Relaxed structures from a DFT study of Mn on Al's site in Al2O3 (R-3c)

They can include metastable forms and reference structures, such as a clean host or a free molecule. Learned potentials proposed many of the starting structures, and made any amorphous part.

A periodic cell (Al75MnO114, charge -1, atomic moments summing to 4.7 μB), relaxed in r2SCAN:
190
Lattice="7.1392 9.6176 4.3319 11.8987 -1.3739 -4.3319 -4.7595 10.9915 -4.3319" pbc="T T T"
O 7.956 7.948 -7.621
O 5.284 9.745 -7.621
O 8.176 11.16 -7.62
Mn 7.138 9.617 -6.921
Al 7.143 6.881 -6.249
Al 4.766 10.982 -6.248
Al 9.506 10.99 -6.248
O 8.794 4.223 -5.409
O 6.214 5.487 -5.416
O 10.981 5.492 -5.417
O 8.801 6.747 -5.407
O 4.022 6.753 -5.41
O 1.645 8.353 -5.417
O 11.178 8.35 -5.41
O 3.821 9.613 -5.407
O 1.639 10.88 -5.409
O 11.177 10.882 -5.416
O 4.024 12.483 -5.416
O 8.794 12.492 -5.407
O 6.217 13.749 -5.41
O 10.982 13.748 -5.409
O 8.79 15.007 -5.417
O 6.4 8.276 -5.325
O 8.67 9.648 -5.325
O 6.347 10.928 -5.325
Al 7.14 4.125 -4.575
Al 11.901 4.13 -4.573
Al 0.005 8.237 -4.573
Al 4.76 8.238 -4.562
Al 9.523 8.247 -4.562
Al 2.382 12.363 -4.575
Al 7.133 12.368 -4.562
Al 11.895 12.364 -4.575
Al 9.51 16.485 -4.573
Al 7.139 9.617 -4.158
Al 11.9 1.402 -4.098
Al 4.761 5.494 -4.093
Al 9.517 5.497 -4.093
Al -2.357 9.602 -4.098
Al 2.382 9.618 -4.093
Al 11.898 9.62 -4.093
Al 4.756 13.738 -4.093
Al 9.517 13.737 -4.093
Al 11.873 17.849 -4.098
O 12.631 2.887 -3.254
O 3.108 5.384 -3.252
O 12.627 5.394 -3.252
O 0.737 6.975 -3.252
O -1.436 8.226 -3.254
O 12.82 8.244 -3.252
O 12.629 11.103 -3.25
O 3.107 13.629 -3.25
O 12.62 13.622 -3.25
O 5.488 15.225 -3.252
O 8.051 16.483 -3.252
O 10.221 17.739 -3.254
O 8.006 0.038 -3.241
O 10.247 1.267 -3.249
O 7.866 2.868 -3.25
O 5.681 4.12 -3.25
O 10.439 4.125 -3.249
O 7.865 5.388 -3.247
O 5.471 6.962 -3.219
O 10.251 6.977 -3.246
O 3.296 8.242 -3.246
O 8.068 8.247 -3.235
O 0.732 9.505 -3.249
O 5.487 9.498 -3.235
O 10.272 9.501 -3.219
O -1.647 11.1 -3.249
O 3.113 11.102 -3.248
O 7.861 11.108 -3.235
O 0.93 12.363 -3.25
O 5.673 12.389 -3.219
O 10.438 12.361 -3.248
O 7.869 13.633 -3.246
O -1.592 13.656 -3.241
O 10.245 15.222 -3.249
O 15.002 15.158 -3.241
O 12.816 16.485 -3.249
Al 9.518 2.745 -2.405
Al 14.284 2.744 -2.41
Al 4.757 2.752 -2.405
Al -2.387 6.866 -2.41
Al 2.383 6.87 -2.406
Al 7.138 6.879 -2.41
Al 11.896 6.872 -2.407
Al -0.003 10.993 -2.405
Al 4.768 10.988 -2.41
Al 9.511 10.986 -2.41
Al 14.275 10.988 -2.405
Al 2.384 15.113 -2.405
Al 7.137 15.11 -2.407
Al 11.901 15.114 -2.405
Al 9.519 19.243 -2.41
Al 4.755 0.004 -1.926
Al 2.385 4.133 -1.936
Al 7.138 4.127 -1.927
Al 11.899 4.123 -1.928
Al 0 8.242 -1.928
Al 4.763 8.246 -1.924
Al 9.514 8.246 -1.924
Al 14.265 8.243 -1.936
Al 2.384 12.363 -1.927
Al 7.139 12.36 -1.924
Al 11.894 12.363 -1.927
Al 16.656 12.36 -1.926
Al 0.005 16.488 -1.926
Al 4.766 16.477 -1.936
Al 9.517 16.487 -1.928
O 4.033 1.492 -1.084
O 6.221 2.749 -1.083
O 1.466 2.772 -1.117
O -0.729 4.016 -1.085
O 4.037 4.019 -1.09
O 8.788 4.015 -1.085
O 1.652 5.613 -1.086
O 6.413 5.609 -1.078
O 11.17 5.607 -1.087
O 15.923 5.604 -1.085
O 3.836 6.873 -1.079
O 8.598 6.87 -1.08
O 13.35 6.867 -1.086
O 1.65 8.132 -1.087
O 6.411 8.131 -1.073
O 11.166 8.13 -1.079
O 15.903 8.128 -1.117
O 4.03 9.727 -1.08
O 8.79 9.73 -1.073
O 13.538 9.73 -1.09
O 1.462 10.99 -1.085
O 6.215 10.991 -1.073
O 10.973 10.993 -1.078
O 15.729 10.99 -1.084
O 4.03 12.25 -1.078
O 8.788 12.255 -1.08
O 13.545 12.257 -1.083
O 1.65 13.846 -1.083
O 6.413 13.85 -1.079
O 11.166 13.847 -1.085
O 3.842 15.103 -1.091
O 8.596 15.113 -1.087
O 1.654 16.37 -1.084
O 6.415 16.371 -1.086
O 4.047 17.952 -1.117
O 6.222 19.232 -1.085
Al 2.388 1.406 -0.238
Al 4.761 5.5 -0.24
Al 9.519 5.497 -0.245
Al 2.38 9.616 -0.245
Al 7.139 9.617 -0.237
Al 11.893 9.617 -0.241
Al 16.626 9.609 -0.238
Al 4.762 13.735 -0.241
Al 9.516 13.739 -0.245
Al 2.403 17.838 -0.238
Al 4.779 2.756 0.241
Al 2.381 6.869 0.239
Al 7.142 6.869 0.242
Al 11.898 6.871 0.239
Al 4.757 10.988 0.242
Al 9.517 10.995 0.242
Al 14.26 11.005 0.241
Al 2.376 15.091 0.241
Al 7.137 15.112 0.239
O 5.5 4.242 1.08
O 3.305 5.499 1.084
O 8.063 5.49 1.078
O 5.49 6.764 1.087
O 10.252 6.756 1.075
O 3.104 8.351 1.075
O 7.865 8.357 1.087
O 12.622 8.357 1.084
O 5.684 9.619 1.087
O 10.434 9.617 1.087
O 3.102 10.88 1.077
O 7.867 10.877 1.087
O 12.613 10.886 1.08
O 5.491 12.471 1.087
O 10.251 12.482 1.077
O 3.303 13.724 1.08
O 8.06 13.745 1.075
O 5.489 14.997 1.084
Al 4.754 8.25 1.925
Al 9.516 8.236 1.925
Al 7.147 12.367 1.925
Al 7.139 9.617 2.421
O 6.216 8.242 3.262
O 8.791 9.506 3.262
O 6.409 11.104 3.262

A periodic cell (Al75MnO114, charge +1, atomic moments summing to 2.9 μB), relaxed in r2SCAN:
190
Lattice="7.1392 9.6176 4.3319 11.8987 -1.3739 -4.3319 -4.7595 10.9915 -4.3319" pbc="T T T"
O 7.879 8.145 -7.564
O 5.495 9.713 -7.565
O 8.045 10.994 -7.564
Mn 7.139 9.617 -6.679
Al 7.141 6.832 -6.262
Al 4.726 11.01 -6.262
Al 9.552 11.011 -6.262
O 8.789 4.237 -5.42
O 6.217 5.491 -5.416
O 10.975 5.498 -5.415
O 4.034 6.762 -5.416
O 8.784 6.766 -5.419
O 6.423 8.345 -5.407
O 1.654 8.356 -5.415
O 11.165 8.356 -5.416
O 3.847 9.619 -5.419
O 8.599 9.634 -5.408
O 1.655 10.879 -5.42
O 6.395 10.874 -5.407
O 11.174 10.882 -5.415
O 4.027 12.48 -5.415
O 8.787 12.468 -5.419
O 6.219 13.735 -5.416
O 10.975 13.736 -5.42
O 8.789 14.998 -5.415
Al 7.141 4.117 -4.57
Al 11.9 4.127 -4.575
Al 0.004 8.24 -4.575
Al 4.731 8.243 -4.559
Al 9.534 8.219 -4.559
Al 2.376 12.367 -4.57
Al 7.153 12.391 -4.559
Al 11.902 12.369 -4.57
Al 9.514 16.485 -4.575
Al 11.882 1.392 -4.106
Al 4.759 5.492 -4.09
Al 9.517 5.487 -4.091
Al -2.356 9.623 -4.106
Al 2.374 9.623 -4.091
Al 11.902 9.619 -4.09
Al 4.757 13.741 -4.09
Al 9.527 13.742 -4.091
Al 11.892 17.837 -4.106
Al 7.139 9.618 -4.023
O 8.069 -0.01 -3.255
O 12.625 2.854 -3.251
O 10.441 4.119 -3.252
O 3.111 5.386 -3.25
O 5.492 6.989 -3.259
O -1.461 8.249 -3.251
O 8.062 8.24 -3.251
O 0.727 9.507 -3.252
O 5.485 9.508 -3.251
O 10.239 9.505 -3.259
O 7.872 11.105 -3.251
O 5.687 12.358 -3.259
O -1.663 13.626 -3.255
O 5.489 15.222 -3.25
O 10.25 15.226 -3.252
O 15.012 15.236 -3.256
O 10.254 17.75 -3.251
O 10.245 1.252 -3.246
O 7.871 2.856 -3.249
O 5.683 4.122 -3.25
O 7.869 5.383 -3.249
O 12.627 5.383 -3.249
O 0.728 6.982 -3.249
O 10.246 6.977 -3.249
O 3.299 8.248 -3.249
O 12.819 8.245 -3.25
O -1.657 11.111 -3.247
O 3.107 11.103 -3.249
O 12.627 11.104 -3.25
O 0.919 12.365 -3.249
O 10.442 12.367 -3.249
O 3.108 13.627 -3.25
O 7.873 13.628 -3.249
O 12.629 13.631 -3.249
O 8.063 16.488 -3.249
O 12.831 16.489 -3.247
Al 4.762 2.749 -2.409
Al 9.518 2.754 -2.406
Al 14.274 2.755 -2.409
Al -2.371 6.87 -2.409
Al 2.378 6.868 -2.407
Al 7.139 6.862 -2.401
Al 11.902 6.869 -2.407
Al 0.006 10.989 -2.406
Al 4.754 10.996 -2.401
Al 9.526 10.994 -2.401
Al 14.277 10.993 -2.409
Al 2.379 15.111 -2.409
Al 7.139 15.116 -2.407
Al 11.894 15.11 -2.406
Al 9.515 19.228 -2.409
Al 4.764 0.001 -1.932
Al 2.381 4.123 -1.925
Al 7.138 4.12 -1.923
Al 11.898 4.123 -1.927
Al 0.002 8.244 -1.927
Al 4.757 8.244 -1.916
Al 9.52 8.241 -1.916
Al 14.277 8.243 -1.925
Al 2.379 12.367 -1.923
Al 7.141 12.368 -1.916
Al 11.901 12.365 -1.923
Al 16.655 12.369 -1.932
Al -0.001 16.483 -1.932
Al 4.761 16.486 -1.925
Al 9.519 16.486 -1.927
O 4.036 1.484 -1.085
O 1.454 2.742 -1.076
O 6.218 2.748 -1.083
O -0.732 4.011 -1.084
O 4.03 4.008 -1.082
O 8.791 4.011 -1.084
O 1.65 5.607 -1.084
O 6.41 5.609 -1.085
O 11.17 5.607 -1.085
O 15.93 5.604 -1.084
O 3.838 6.87 -1.085
O 8.596 6.868 -1.082
O 13.358 6.868 -1.084
O 1.651 8.132 -1.085
O 6.411 8.132 -1.085
O 11.17 8.132 -1.085
O 15.936 8.131 -1.076
O 4.03 9.731 -1.082
O 8.79 9.729 -1.085
O 13.553 9.729 -1.082
O 1.458 10.991 -1.084
O 6.217 10.991 -1.085
O 10.976 10.989 -1.085
O 15.735 10.997 -1.085
O 4.033 12.254 -1.085
O 8.792 12.253 -1.082
O 13.549 12.255 -1.083
O 1.65 13.85 -1.083
O 6.411 13.851 -1.085
O 11.17 13.851 -1.084
O 3.836 15.115 -1.082
O 8.597 15.114 -1.085
O 1.647 16.372 -1.085
O 6.411 16.377 -1.083
O 4.028 17.979 -1.076
O 6.22 19.237 -1.084
Al 2.399 1.375 -0.265
Al 16.648 9.633 -0.264
Al 2.372 17.844 -0.265
Al 4.758 5.495 -0.244
Al 9.52 5.495 -0.241
Al 2.379 9.617 -0.241
Al 7.139 9.617 -0.241
Al 11.9 9.616 -0.244
Al 4.76 13.741 -0.244
Al 9.519 13.74 -0.241
Al 4.764 2.75 0.238
Al 2.379 6.871 0.24
Al 7.14 6.869 0.243
Al 11.898 6.869 0.24
Al 4.758 10.991 0.244
Al 9.52 10.992 0.243
Al 14.275 10.993 0.238
Al 2.38 15.109 0.238
Al 7.141 15.113 0.24
O 5.486 4.232 1.081
O 3.301 5.496 1.083
O 8.062 5.496 1.085
O 5.489 6.759 1.083
O 10.247 6.757 1.084
O 3.109 8.356 1.084
O 7.867 8.357 1.086
O 12.628 8.354 1.083
O 5.684 9.618 1.086
O 10.44 9.617 1.083
O 3.109 10.879 1.085
O 7.867 10.878 1.086
O 12.63 10.878 1.081
O 5.489 12.476 1.083
O 10.248 12.477 1.085
O 3.302 13.742 1.081
O 8.063 13.739 1.084
O 5.489 15.003 1.083
Al 4.759 8.243 1.917
Al 9.52 8.243 1.917
Al 7.14 12.367 1.917
Al 7.139 9.617 2.407
O 6.221 8.241 3.258
O 8.79 9.51 3.258
O 6.407 11.101 3.258

A periodic cell (Al31MnO48, atomic moments summing to 3.9 μB), relaxed in r2SCAN:
80
Lattice="-4.7595 -8.2436 0 -9.5189 0 0 -4.7595 -2.7479 -8.6638" pbc="T T T"
Al -14.269 -8.242 -8.425
Al -9.512 -8.219 -8.436
Al -11.886 -4.119 -8.434
Al -7.151 -4.142 -8.439
O -13.356 -9.622 -7.583
O -8.511 -9.491 -7.621
O -11.165 -8.361 -7.581
O -15.89 -8.329 -7.581
O -13.547 -6.766 -7.58
O -8.787 -6.738 -7.587
O -10.977 -5.497 -7.584
O -6.218 -5.491 -7.575
O -13.53 -4.292 -7.595
O -8.794 -4.229 -7.586
O -11.171 -2.632 -7.586
O -6.458 -2.646 -7.597
Mn -4.759 -2.743 -6.758
Al -11.9 -6.871 -6.742
Al -7.139 -6.869 -6.738
Al -9.524 -2.751 -6.742
Al -16.649 -9.595 -6.282
Al -11.921 -9.615 -6.257
Al -9.521 -5.499 -6.26
Al -14.291 -5.507 -6.236
O -15.009 -9.732 -5.418
O -10.285 -9.727 -5.39
O -12.637 -8.134 -5.414
O -7.871 -8.134 -5.412
O -15.208 -6.883 -5.406
O -10.443 -6.876 -5.419
O -12.626 -5.612 -5.416
O -7.88 -5.617 -5.409
O -10.253 -4.014 -5.42
O -8.066 -2.755 -5.414
O -12.813 -2.74 -5.419
O -5.507 -4.103 -5.304
Al -14.285 -8.248 -4.569
Al -9.517 -8.242 -4.568
Al -11.897 -4.133 -4.574
Al -7.161 -4.14 -4.553
Al -11.903 -6.874 -4.094
Al -7.141 -6.875 -4.087
Al -4.784 -2.773 -4.087
Al -9.524 -2.748 -4.096
O -13.553 -6.983 -3.251
O -11.168 -5.387 -3.259
O -11.174 -2.857 -3.258
O -4.038 -1.272 -3.258
O -10.984 -8.246 -3.249
O -6.221 -8.249 -3.245
O -8.795 -6.986 -3.248
O -6.431 -5.404 -3.213
O -8.607 -4.125 -3.25
O -3.832 -4.12 -3.25
O -6.424 -2.863 -3.234
O -8.796 -1.265 -3.249
Al -9.524 -5.499 -2.41
Al -4.759 -5.497 -2.412
Al -7.147 -1.377 -2.407
Al -2.386 -1.374 -2.415
Al -14.281 -8.245 -1.922
Al -9.525 -8.245 -1.93
Al -11.899 -4.117 -1.937
Al -7.141 -4.124 -1.92
O -12.63 -8.353 -1.078
O -7.873 -8.356 -1.093
O -10.247 -6.757 -1.09
O -5.484 -6.762 -1.074
O -12.816 -5.48 -1.114
O -8.068 -5.493 -1.079
O -10.25 -4.232 -1.093
O -5.489 -4.23 -1.082
O -7.871 -2.64 -1.086
O -3.112 -2.635 -1.09
O -10.442 -1.379 -1.079
O -5.682 -1.373 -1.086
Al -7.144 -6.864 -0.255
Al -11.896 -6.844 -0.255
Al -9.52 -2.762 -0.244
Al -4.762 -2.744 -0.242

A periodic cell (Al31MnO48, charge +1, net moment 3 μB), relaxed in HSE06:
80
Lattice="-4.7595 -8.2436 0 -9.5189 0 0 -4.7595 -2.7479 -8.6638" pbc="T T T"
Al -14.276 -8.245 -8.429
Al -9.532 -8.231 -8.437
Al -11.876 -4.116 -8.437
Al -7.141 -4.144 -8.437
O -13.345 -9.625 -7.589
O -8.613 -9.626 -7.562
O -15.936 -8.359 -7.59
O -11.171 -8.365 -7.58
O -8.793 -6.761 -7.585
O -13.547 -6.748 -7.59
O -10.974 -5.492 -7.585
O -6.204 -5.496 -7.58
O -13.543 -4.215 -7.562
O -8.783 -4.237 -7.584
O -11.173 -2.628 -7.58
O -6.392 -2.649 -7.563
Al -11.891 -6.866 -6.744
Al -7.145 -6.869 -6.744
Al -9.514 -2.757 -6.744
Mn -4.757 -2.75 -6.685
Al -16.623 -9.598 -6.261
Al -11.93 -9.6 -6.261
Al -14.275 -5.535 -6.261
Al -9.517 -5.497 -6.259
O -14.996 -9.733 -5.417
O -10.252 -9.747 -5.418
O -12.629 -8.126 -5.417
O -7.868 -8.138 -5.421
O -15.203 -6.878 -5.417
O -10.44 -6.873 -5.42
O -12.628 -5.606 -5.421
O -7.862 -5.61 -5.419
O -10.248 -4.01 -5.42
O -5.469 -4.009 -5.419
O -12.83 -2.735 -5.419
O -8.054 -2.749 -5.421
Al -14.276 -8.245 -4.566
Al -9.504 -8.223 -4.565
Al -11.884 -4.146 -4.565
Al -7.163 -4.123 -4.565
Al -11.897 -6.878 -4.091
Al -7.13 -6.869 -4.091
Al -9.522 -2.745 -4.091
Al -4.757 -2.749 -4.019
O -10.967 -8.253 -3.261
O -8.782 -6.982 -3.251
O -11.171 -5.389 -3.251
O -6.405 -5.375 -3.262
O -8.597 -4.118 -3.251
O -11.177 -2.863 -3.261
O -6.213 -8.244 -3.249
O -13.547 -6.984 -3.249
O -3.834 -4.13 -3.25
O -6.414 -2.86 -3.249
O -8.79 -1.261 -3.249
O -4.023 -1.259 -3.25
Al -9.517 -5.498 -2.416
Al -4.761 -5.505 -2.412
Al -7.142 -1.369 -2.411
Al -2.369 -1.375 -2.411
Al -14.276 -8.245 -1.923
Al -9.509 -8.245 -1.921
Al -11.901 -4.129 -1.921
Al -7.14 -4.116 -1.921
O -12.623 -8.355 -1.079
O -7.855 -8.359 -1.075
O -10.237 -6.761 -1.089
O -5.49 -6.76 -1.08
O -12.825 -5.505 -1.076
O -8.062 -5.489 -1.089
O -10.251 -4.243 -1.089
O -5.488 -4.235 -1.087
O -7.87 -2.628 -1.076
O -3.106 -2.641 -1.087
O -10.437 -1.378 -1.08
O -5.678 -1.374 -1.088
Al -11.878 -6.873 -0.266
Al -7.144 -6.855 -0.265
Al -9.528 -2.765 -0.266
Al -4.757 -2.749 -0.244

A periodic cell (Al31MnO48, net moment 4 μB), relaxed in HSE06:
80
Lattice="-4.7595 -8.2436 0 -9.5189 0 0 -4.7595 -2.7479 -8.6638" pbc="T T T"
Al -14.285 -8.236 -8.423
Al -9.525 -8.236 -8.432
Al -11.876 -4.123 -8.437
Al -7.165 -4.128 -8.435
O -13.395 -9.597 -7.581
O -8.559 -9.582 -7.593
O -11.172 -8.358 -7.586
O -15.923 -8.349 -7.581
O -13.547 -6.754 -7.584
O -8.79 -6.756 -7.584
O -10.976 -5.502 -7.586
O -6.212 -5.487 -7.581
O -13.52 -4.261 -7.594
O -8.809 -4.24 -7.586
O -11.175 -2.638 -7.574
O -6.56 -2.622 -7.621
Mn -4.762 -2.753 -6.754
Al -11.894 -6.873 -6.743
Al -7.137 -6.871 -6.743
Al -9.52 -2.748 -6.74
Al -11.924 -9.619 -6.28
Al -14.269 -5.518 -6.256
Al -9.515 -5.496 -6.259
Al -16.641 -9.62 -6.235
O -14.991 -9.732 -5.406
O -10.252 -9.733 -5.428
O -12.625 -8.132 -5.417
O -7.865 -8.129 -5.416
O -15.197 -6.876 -5.414
O -10.437 -6.872 -5.42
O -12.618 -5.609 -5.414
O -7.86 -5.608 -5.42
O -10.235 -4.016 -5.409
O -5.469 -4.037 -5.398
O -8.059 -2.75 -5.413
O -12.736 -2.719 -5.307
Al -14.272 -8.246 -4.571
Al -9.512 -8.238 -4.576
Al -11.873 -4.131 -4.554
Al -7.139 -4.122 -4.57
Al -11.895 -6.874 -4.095
Al -7.134 -6.871 -4.093
Al -4.726 -2.756 -4.083
Al -9.513 -2.747 -4.086
O -10.974 -8.249 -3.258
O -6.211 -8.245 -3.251
O -8.789 -6.978 -3.26
O -11.163 -5.389 -3.25
O -6.398 -2.863 -3.257
O -13.544 -6.984 -3.249
O -6.406 -5.387 -3.249
O -8.587 -4.124 -3.249
O -3.825 -4.132 -3.234
O -11.142 -2.867 -3.213
O -8.785 -1.261 -3.246
O -4.036 -1.255 -3.25
Al -9.514 -5.499 -2.41
Al -4.753 -5.502 -2.408
Al -7.136 -1.38 -2.417
Al -2.379 -1.373 -2.413
Al -14.275 -8.245 -1.922
Al -9.524 -8.245 -1.936
Al -11.895 -4.122 -1.919
Al -7.135 -4.126 -1.928
O -12.622 -8.356 -1.079
O -7.884 -8.361 -1.114
O -10.249 -6.76 -1.093
O -5.488 -6.762 -1.078
O -12.819 -5.496 -1.086
O -8.065 -5.496 -1.089
O -10.245 -4.241 -1.079
O -5.487 -4.237 -1.084
O -7.866 -2.64 -1.093
O -3.112 -2.638 -1.082
O -10.441 -1.367 -1.073
O -5.684 -1.378 -1.089
Al -7.164 -6.88 -0.256
Al -9.52 -2.753 -0.254
Al -11.888 -6.863 -0.244
Al -4.762 -2.752 -0.242

A periodic cell (Al31MnO48, charge -1, net moment 5 μB), relaxed in HSE06:
80
Lattice="-4.7595 -8.2436 0 -9.5189 0 0 -4.7595 -2.7479 -8.6638" pbc="T T T"
Al -14.276 -8.245 -8.42
Al -9.513 -8.219 -8.43
Al -11.876 -4.139 -8.431
Al -7.161 -4.132 -8.431
O -13.399 -9.596 -7.575
O -8.485 -9.456 -7.622
O -11.162 -8.358 -7.578
O -15.885 -8.328 -7.574
O -13.544 -6.809 -7.575
O -8.778 -6.736 -7.587
O -10.959 -5.516 -7.587
O -6.214 -5.491 -7.578
O -13.461 -4.41 -7.621
O -8.811 -4.236 -7.586
O -11.173 -2.639 -7.578
O -6.604 -2.623 -7.622
Mn -4.757 -2.749 -6.929
Al -11.902 -6.878 -6.74
Al -7.127 -6.872 -6.739
Al -9.52 -2.74 -6.74
Al -16.669 -9.617 -6.25
Al -11.892 -9.631 -6.25
Al -14.268 -5.488 -6.251
Al -9.516 -5.497 -6.259
O -15.003 -9.731 -5.408
O -12.627 -8.133 -5.408
O -7.864 -8.122 -5.405
O -15.199 -6.873 -5.407
O -10.439 -6.868 -5.413
O -12.615 -5.618 -5.404
O -7.868 -5.611 -5.413
O -10.243 -4.015 -5.414
O -8.071 -2.754 -5.404
O -10.307 -9.686 -5.333
O -5.494 -4.089 -5.333
O -12.749 -2.719 -5.332
Al -14.276 -8.246 -4.578
Al -9.524 -8.244 -4.568
Al -11.891 -4.118 -4.568
Al -7.134 -4.13 -4.567
Al -4.758 -2.749 -4.165
Al -11.898 -6.868 -4.091
Al -7.14 -6.874 -4.091
Al -9.513 -2.75 -4.091
O -8.796 -6.976 -3.254
O -11.159 -5.38 -3.255
O -8.595 -4.133 -3.254
O -10.989 -8.224 -3.217
O -6.211 -8.246 -3.247
O -13.55 -6.984 -3.246
O -6.419 -5.408 -3.217
O -3.824 -4.114 -3.246
O -11.142 -2.857 -3.216
O -6.406 -2.873 -3.245
O -8.789 -1.259 -3.246
O -4.041 -1.258 -3.246
Al -9.517 -5.497 -2.404
Al -4.745 -5.489 -2.416
Al -7.136 -1.39 -2.416
Al -2.39 -1.368 -2.415
Al -14.276 -8.245 -1.917
Al -9.53 -8.247 -1.936
Al -11.891 -4.111 -1.936
Al -7.128 -4.135 -1.936
O -12.631 -8.36 -1.066
O -7.888 -8.359 -1.12
O -10.25 -6.757 -1.087
O -5.481 -6.764 -1.067
O -12.809 -5.478 -1.12
O -8.06 -5.503 -1.087
O -10.239 -4.233 -1.087
O -5.479 -4.237 -1.082
O -7.854 -2.657 -1.121
O -3.108 -2.633 -1.082
O -10.438 -1.37 -1.066
O -5.684 -1.38 -1.082
Al -7.164 -6.884 -0.239
Al -11.893 -6.841 -0.239
Al -9.491 -2.766 -0.238
Al -4.757 -2.749 -0.24

A periodic cell (Al31MnO48, charge +4), relaxed in HSE06:
80
Lattice="-4.7595 -8.2436 0 -9.5189 0 0 -4.7595 -2.7479 -8.6638" pbc="T T T"
Al -9.601 -8.154 -8.499
Al -7.173 -4.241 -8.501
Al -11.776 -4.096 -8.499
Al -14.274 -8.244 -8.418
O -13.3 -9.638 -7.593
O -15.967 -8.391 -7.594
O -11.183 -8.393 -7.575
O -8.808 -6.77 -7.598
O -13.559 -6.702 -7.593
O -10.974 -5.475 -7.599
O -6.172 -5.489 -7.575
O -8.768 -4.246 -7.6
O -11.195 -2.603 -7.575
O -8.794 -9.711 -7.471
O -13.531 -4.016 -7.47
O -6.215 -2.758 -7.478
Al -7.175 -6.886 -6.742
Al -11.891 -6.83 -6.741
Al -9.482 -2.777 -6.743
Mn -4.752 -2.747 -6.75
Al -9.518 -5.497 -6.252
Al -16.535 -9.602 -6.193
Al -11.968 -9.521 -6.191
Al -14.323 -5.606 -6.19
O -7.887 -8.172 -5.458
O -12.646 -5.573 -5.456
O -8.013 -2.751 -5.464
O -10.272 -9.774 -5.403
O -14.941 -9.738 -5.401
O -12.654 -8.079 -5.401
O -15.232 -6.922 -5.402
O -10.452 -6.872 -5.429
O -7.858 -5.623 -5.43
O -10.24 -3.998 -5.43
O -5.437 -4.011 -5.411
O -12.84 -2.706 -5.419
Al -9.499 -8.212 -4.569
Al -11.879 -4.152 -4.567
Al -7.173 -4.126 -4.57
Al -14.277 -8.245 -4.523
Al -11.897 -6.877 -4.082
Al -7.129 -6.867 -4.081
Al -9.525 -2.747 -4.079
Al -4.761 -2.749 -4.008
O -10.973 -8.255 -3.265
O -8.772 -6.989 -3.257
O -11.181 -5.395 -3.256
O -6.404 -5.376 -3.267
O -8.597 -4.107 -3.257
O -3.83 -4.131 -3.253
O -11.176 -2.863 -3.266
O -4.023 -1.254 -3.252
O -6.213 -8.251 -3.23
O -13.552 -6.982 -3.229
O -6.42 -2.864 -3.25
O -8.787 -1.259 -3.229
Al -9.517 -5.498 -2.446
Al -4.761 -5.495 -2.448
Al -7.135 -1.375 -2.446
Al -2.375 -1.382 -2.447
Al -9.482 -8.254 -1.943
Al -14.278 -8.244 -1.91
Al -11.92 -4.148 -1.943
Al -7.148 -4.089 -1.943
O -10.182 -6.771 -1.099
O -8.082 -5.436 -1.099
O -10.286 -4.286 -1.098
O -5.501 -4.228 -1.108
O -3.107 -2.657 -1.106
O -5.665 -1.367 -1.107
O -7.821 -8.37 -1.048
O -12.634 -8.321 -1.016
O -5.515 -6.787 -1.013
O -12.852 -5.531 -1.049
O -7.879 -2.591 -1.048
O -10.403 -1.385 -1.016
Al -11.788 -6.845 -0.34
Al -7.214 -6.79 -0.337
Al -9.55 -2.854 -0.337
Al -4.758 -2.75 -0.256

A periodic cell (Al31MnO48, charge -2, net moment 4 μB), relaxed in HSE06:
80
Lattice="-4.7595 -8.2436 0 -9.5189 0 0 -4.7595 -2.7479 -8.6638" pbc="T T T"
Al -14.277 -8.245 -8.416
Al -9.517 -8.211 -8.43
Al -11.87 -4.14 -8.431
Al -7.167 -4.138 -8.43
O -13.416 -9.587 -7.571
O -8.449 -9.389 -7.604
O -11.165 -8.355 -7.573
O -15.869 -8.317 -7.571
O -13.544 -6.83 -7.571
O -8.773 -6.73 -7.583
O -10.956 -5.523 -7.584
O -6.215 -5.493 -7.574
O -13.423 -4.472 -7.601
O -8.82 -4.235 -7.582
O -11.171 -2.639 -7.575
O -6.676 -2.626 -7.604
Mn -4.757 -2.747 -7.274
Al -11.912 -6.882 -6.73
Al -7.118 -6.877 -6.73
Al -9.52 -2.729 -6.73
Al -9.518 -5.498 -6.261
Al -16.692 -9.633 -6.237
Al -11.866 -9.644 -6.237
Al -14.269 -5.459 -6.237
O -15.008 -9.726 -5.39
O -12.627 -8.14 -5.391
O -7.856 -8.114 -5.394
O -15.192 -6.871 -5.39
O -10.437 -6.864 -5.411
O -12.611 -5.628 -5.391
O -7.873 -5.611 -5.412
O -10.24 -4.018 -5.412
O -8.082 -2.752 -5.393
O -10.308 -9.658 -5.33
O -5.518 -4.105 -5.328
O -12.723 -2.731 -5.329
Al -9.522 -8.243 -4.565
Al -11.891 -4.119 -4.565
Al -7.136 -4.131 -4.565
Al -14.276 -8.245 -4.525
Al -4.758 -2.749 -4.278
Al -11.901 -6.871 -4.082
Al -7.135 -6.875 -4.083
Al -9.515 -2.744 -4.082
O -8.601 -4.132 -3.25
O -3.827 -4.116 -3.259
O -6.406 -2.87 -3.258
O -4.037 -1.26 -3.259
O -10.977 -8.219 -3.217
O -6.215 -8.24 -3.226
O -13.544 -6.983 -3.224
O -8.793 -6.971 -3.248
O -11.155 -5.385 -3.249
O -6.429 -5.401 -3.216
O -11.143 -2.871 -3.215
O -8.79 -1.265 -3.226
Al -9.516 -5.497 -2.397
Al -4.749 -5.481 -2.426
Al -7.128 -1.389 -2.426
Al -2.394 -1.375 -2.425
Al -9.527 -8.255 -1.941
Al -11.9 -4.112 -1.94
Al -7.125 -4.128 -1.941
Al -14.276 -8.247 -1.773
O -12.555 -8.357 -1.094
O -7.888 -8.359 -1.122
O -10.241 -6.757 -1.087
O -5.52 -6.701 -1.094
O -12.81 -5.479 -1.122
O -8.064 -5.497 -1.085
O -10.245 -4.24 -1.086
O -5.481 -4.221 -1.082
O -7.853 -2.657 -1.124
O -3.121 -2.642 -1.082
O -10.475 -1.437 -1.091
O -5.669 -1.389 -1.081
Al -7.179 -6.88 -0.226
Al -11.881 -6.83 -0.227
Al -9.486 -2.783 -0.225
Al -4.756 -2.75 -0.237
